Relaxed structures: Cs2Na2HgAs2

In Cs2Na2HgAs2, every As atom was replaced by P or Sb. Each began in the structure of Cs2Na2HgAs2, and the atoms and the lattice relaxed within its symmetry.

Cs2Na2HgAs2 (R-3m), relaxed in BLYP+D3(BJ) (our DFT code):
{"group": "R-3m", "cell": {"a": 5.244, "c": 32.23}, "sites": [["As", "6c", 0, 0, 0.0777], ["Cs", "6c", 0, 0, 0.2055], ["Hg", "3a", 0, 0, 0], ["Na", "6c", 0, 0, 0.3833]]}

Cs2Na2HgAs2 (R-3m), relaxed in r2SCAN+D3(BJ) (our DFT code):
{"group": "R-3m", "cell": {"a": 5.358, "c": 31.425}, "sites": [["As", "6c", 0, 0, 0.0785], ["Cs", "6c", 0, 0, 0.2042], ["Hg", "3a", 0, 0, 0], ["Na", "6c", 0, 0, 0.3851]]}

Cs2Na2HgAs2 (R-3m), relaxed in LDA (SIESTA):
{"group": "R-3m", "cell": {"a": 5.171, "c": 30.655}, "sites": [["As", "6c", 0, 0, 0.0797], ["Cs", "6c", 0, 0, 0.2037], ["Hg", "3a", 0, 0, 0], ["Na", "6c", 0, 0, 0.3824]]}

Cs2Na2HgP2 (R-3m), relaxed in PBEsol (VASP):
{"group": "R-3m", "cell": {"a": 5.268, "c": 30.34}, "sites": [["Cs", "6c", 0, 0, 0.2056], ["Hg", "3a", 0, 0, 0], ["Na", "6c", 0, 0, 0.3853], ["P", "6c", 0, 0, 0.0783]]}

Cs2Na2HgP2 (R-3m), relaxed in r2SCAN (our DFT code):
{"group": "R-3m", "cell": {"a": 5.296, "c": 31.158}, "sites": [["Cs", "6c", 0, 0, 0.2062], ["Hg", "3a", 0, 0, 0], ["Na", "6c", 0, 0, 0.3846], ["P", "6c", 0, 0, 0.0764]]}

Cs2Na2HgP2 (R-3m), relaxed in BLYP+D3(BJ) (our DFT code):
{"group": "R-3m", "cell": {"a": 5.124, "c": 31.745}, "sites": [["Cs", "6c", 0, 0, 0.2068], ["Hg", "3a", 0, 0, 0], ["Na", "6c", 0, 0, 0.383], ["P", "6c", 0, 0, 0.0758]]}

Cs2Na2HgP2 (R-3m), relaxed in r2SCAN+D3(BJ) (our DFT code):
{"group": "R-3m", "cell": {"a": 5.236, "c": 30.898}, "sites": [["Cs", "6c", 0, 0, 0.2053], ["Hg", "3a", 0, 0, 0], ["Na", "6c", 0, 0, 0.3846], ["P", "6c", 0, 0, 0.0768]]}

Cs2Na2HgSb2 (R-3m), unstable to distortion according to a learned potential, relaxed in HSE06 (our DFT code):
{"group": "R-3m", "cell": {"a": 5.785, "c": 33.154}, "sites": [["Cs", "6c", 0, 0, 0.2042], ["Hg", "3a", 0, 0, 0], ["Na", "6c", 0, 0, 0.3904], ["Sb", "6c", 0, 0, 0.0801]]}

Cs2Na2HgSb2 (R-3m), unstable to distortion according to a learned potential, relaxed in r2SCAN (our DFT code):
{"group": "R-3m", "cell": {"a": 5.745, "c": 33.148}, "sites": [["Cs", "6c", 0, 0, 0.2028], ["Hg", "3a", 0, 0, 0], ["Na", "6c", 0, 0, 0.3881], ["Sb", "6c", 0, 0, 0.08]]}

Cs2Na2HgSb2 (R-3m), unstable to distortion according to a learned potential, relaxed in BLYP+D3(BJ) (our DFT code):
{"group": "R-3m", "cell": {"a": 5.54, "c": 33.556}, "sites": [["Cs", "6c", 0, 0, 0.2028], ["Hg", "3a", 0, 0, 0], ["Na", "6c", 0, 0, 0.3851], ["Sb", "6c", 0, 0, 0.0797]]}

Cs2Na2HgSb2 (R-3m), unstable to distortion according to a learned potential, relaxed in r2SCAN+D3(BJ) (our DFT code):
{"group": "R-3m", "cell": {"a": 5.665, "c": 32.999}, "sites": [["Cs", "6c", 0, 0, 0.202], ["Hg", "3a", 0, 0, 0], ["Na", "6c", 0, 0, 0.3873], ["Sb", "6c", 0, 0, 0.0801]]}

Cs2Na2HgSb2 (R-3m), unstable to distortion according to a learned potential, relaxed in LDA (SIESTA):
{"group": "R-3m", "cell": {"a": 5.441, "c": 32.105}, "sites": [["Cs", "6c", 0, 0, 0.2016], ["Hg", "3a", 0, 0, 0], ["Na", "6c", 0, 0, 0.3834], ["Sb", "6c", 0, 0, 0.081]]}

Cs2Na2HgSb2 (R-3m), held on the lattice of Cs2Na2HgAs2, relaxed in HSE06 (our DFT code):
{"group": "R-3m", "cell": {"a": 5.463, "c": 31.709}, "sites": [["Cs", "6c", 0, 0, 0.2001], ["Hg", "3a", 0, 0, 0], ["Na", "6c", 0, 0, 0.388], ["Sb", "6c", 0, 0, 0.082]]}

Cs2Na2HgSb2 (R-3m), held on the lattice of Cs2Na2HgAs2, relaxed in PBEsol (VASP):
{"group": "R-3m", "cell": {"a": 5.394, "c": 30.96}, "sites": [["Cs", "6c", 0, 0, 0.1997], ["Hg", "3a", 0, 0, 0], ["Na", "6c", 0, 0, 0.3848], ["Sb", "6c", 0, 0, 0.0834]]}

Cs2Na2HgSb2 (R-3m), held on the lattice of Cs2Na2HgAs2, relaxed in r2SCAN (our DFT code):
{"group": "R-3m", "cell": {"a": 5.426, "c": 31.591}, "sites": [["Cs", "6c", 0, 0, 0.1994], ["Hg", "3a", 0, 0, 0], ["Na", "6c", 0, 0, 0.3852], ["Sb", "6c", 0, 0, 0.0819]]}

Cs2Na2HgSb2 (R-3m), held on the lattice of Cs2Na2HgAs2, relaxed in BLYP+D3(BJ) (our DFT code):
{"group": "R-3m", "cell": {"a": 5.244, "c": 32.231}, "sites": [["Cs", "6c", 0, 0, 0.1995], ["Hg", "3a", 0, 0, 0], ["Na", "6c", 0, 0, 0.382], ["Sb", "6c", 0, 0, 0.0812]]}

Cs2Na2HgSb2 (R-3m), held on the lattice of Cs2Na2HgAs2, relaxed in r2SCAN+D3(BJ) (our DFT code):
{"group": "R-3m", "cell": {"a": 5.358, "c": 31.426}, "sites": [["Cs", "6c", 0, 0, 0.199], ["Hg", "3a", 0, 0, 0], ["Na", "6c", 0, 0, 0.3842], ["Sb", "6c", 0, 0, 0.082]]}
